Relaxed structures: Ni2B

Films of Ni2B with (101) faces were cut to different thicknesses. Each has the bulk's composition, and bare surfaces. The in-plane lattice was held at the bulk's, and all atoms relaxed.

The (101) surface of Ni2B (I4/mcm), 4.8 Å film, relaxed in r2SCAN (VASP):
9
Lattice="4.0726 0.0004 0 -1.0904 3.9239 0 0 0 16.7174" pbc="T T F"
Ni 0.487 1.69 6.608
B -0.534 3.535 6.854
Ni 2.537 0.059 6.971
Ni 2.58 2.172 8.018
B 0.571 2.714 8.359
Ni 0.601 0.58 8.699
Ni 1.559 3.898 9.747
B 1.658 1.869 9.864
Ni -0.393 2.359 10.11

The (101) surface of Ni2B (I4/mcm), 6.4 Å film, relaxed in r2SCAN (VASP):
12
Lattice="4.0726 0.0004 0 -1.0904 3.9239 0 0 0 18.3165" pbc="T T F"
Ni 0.474 1.686 6.569
B -0.534 3.513 6.862
Ni 2.559 0.053 6.988
Ni 2.578 2.163 8.084
B 0.538 2.699 8.3
Ni 0.603 0.602 8.644
Ni 2.669 0.006 9.672
B 1.644 1.834 10.017
Ni -0.396 2.37 10.233
Ni 0.713 0.556 11.329
B 2.716 1.019 11.455
Ni 1.708 2.847 11.748

The (101) surface of Ni2B (I4/mcm), 8.0 Å film, relaxed in r2SCAN (VASP):
15
Lattice="4.0726 0.0004 0 -1.0904 3.9239 0 0 0 19.9156" pbc="T T F"
Ni 0.484 1.69 6.58
B -0.517 3.517 6.859
Ni 2.564 0.054 6.99
Ni 2.584 2.164 8.058
B 0.557 2.698 8.321
Ni 0.601 0.59 8.648
Ni 2.664 0.014 9.72
B 1.644 1.862 9.958
Ni -0.41 2.35 10.196
Ni 0.698 0.517 11.268
B 2.741 1.038 11.595
Ni 1.683 2.848 11.857
Ni -0.344 2.264 12.926
B 3.817 0.223 13.057
Ni 1.79 0.698 13.336
